Computed properties of NiRuCu6 (P4/mmm)

NiRuCu6 was built from PtCu3 (Pm-3m) by replacing 50% of the Pt by Ni in an ordered pattern, then replacing Pt by Ru.

How was it computed?
The geometry is from r2SCAN (VASP, 500 eV cutoff) under symmetry constraints. Values from the machine-learned potential PET-OMat-S follow a separate relaxation.

Computing times, on virtual CPUs of a shared Intel Xeon server
Method | k-points | One run
r2SCAN (VASP) | 8×8×11 | 2.5 min on 8 CPUs
PET-OMat-S | n/a | under 1 s on 1 CPU
One run is the wall time to compute the 8-atom cell from scratch, at fixed geometry with those k-points, plus any analysis of its bands, orbitals and charges, which differs between methods.

The properties listed below are for a state with no moment on Ni. The density of states is a broadened average over interpolated bands, and can be 20% or more from the value at the Fermi level itself.

What does the calculation predict?
Method | Formation energy (eV/atom) | Volume per atom (Å³) | Bulk modulus (GPa) | Density of states at E_F (states/eV per atom)
r2SCAN | 0.180 | 11.70 | n/a | 0.84
PET-OMat-S | 0.163 | 12.02 | 167 | n/a

It has no band gap in r2SCAN, and the states at the Fermi level are mainly Cu d and Ru d. r2SCAN in the program GPAW has no result, as it relaxes the crystal to another structure.

What is known of its stability?
At 0 K, PET-OMat-S finds no imaginary vibration in a supercell of 64 atoms. In r2SCAN it is unstable against its elements.

Where are the atoms?
The crystal is tetragonal (P4/mmm). Its primitive cell in POSCAR format:
NiRuCu6
1.0
0 -3.6606 -3.6606
0 -3.6606 3.6606
-3.4912 0 0
Cu Ni Ru
6 1 1
Direct
0.5 0 0
0 0.5 0
0.7562 0.2438 0.5
0.2438 0.7562 0.5
0.7562 0.7562 0.5
0.2438 0.2438 0.5
0 0 0
0.5 0.5 0